Al3BN3Sb (Amm2)

Al3BN3Sb was built from Al3BP3Sb (Amm2; itself made from AlP by substitution) by replacing P by N.

Structure relaxed by r2SCAN in the program VASP. Relaxed separately: PBEsol (VASP) and the machine-learned potential MACE-MPA-0.

Computing times, on virtual CPUs of a shared Intel Xeon server
Method | k-points | One run
r2SCAN (VASP) | 11×7×7 | 2.9 min on 1 CPU
PBEsol (VASP) | 11×7×7 | 81 s on 1 CPU
OFR2 (VASP) | 11×7×7 | 1.8 min on 1 CPU
HSE06 (VASP) | 10×6×6 | 8.9 min on 16 CPUs
MACE-MPA-0 | n/a | under 1 s on 1 CPU
One run is the wall time to compute the 8-atom cell from scratch, at fixed geometry with those k-points, plus any analysis of its bands, orbitals and charges, which differs between methods. HSE06 (VASP) takes its exact exchange from every second k-point along each axis.

The cell's proportions changed by 32% as it relaxed. A machine-learned potential finds that this structure, once disturbed, distorts and gains at least 56 meV per atom. The density of states is a broadened average over interpolated bands, and can be 20% or more from the value at the Fermi level itself.

The crystal is orthorhombic (Amm2). Its primitive cell in POSCAR format:
Al3BN3Sb
1.0
3.1561 0 0
0 3.9435 4.2398
0 -3.9435 4.2398
B Al N Sb
1 3 3 1
Direct
0 0.4556 0.4556
0 0.9774 0.9774
0.5 0.0811 0.442
0.5 0.442 0.0811
0.5 0.1057 0.1057
0 0.2136 0.5438
0 0.5438 0.2136
0.5 0.6809 0.6809

Property | Method and value
Formation energy (eV/atom) | r2SCAN gives −0.673, PBEsol gives −0.610, MACE-MPA-0 gives −0.570
Volume per atom (Å³) | r2SCAN gives 13.19, PBEsol gives 13.07, MACE-MPA-0 gives 13.60
Density of states at E_F (states/eV per atom) | r2SCAN gives 0.14, PBEsol gives 0.15

It has no band gap in r2SCAN. It has none in HSE06 either.

At 0 K, MACE-MPA-0 finds it unstable, with imaginary vibration at the zone centre (down to 214i cm⁻¹).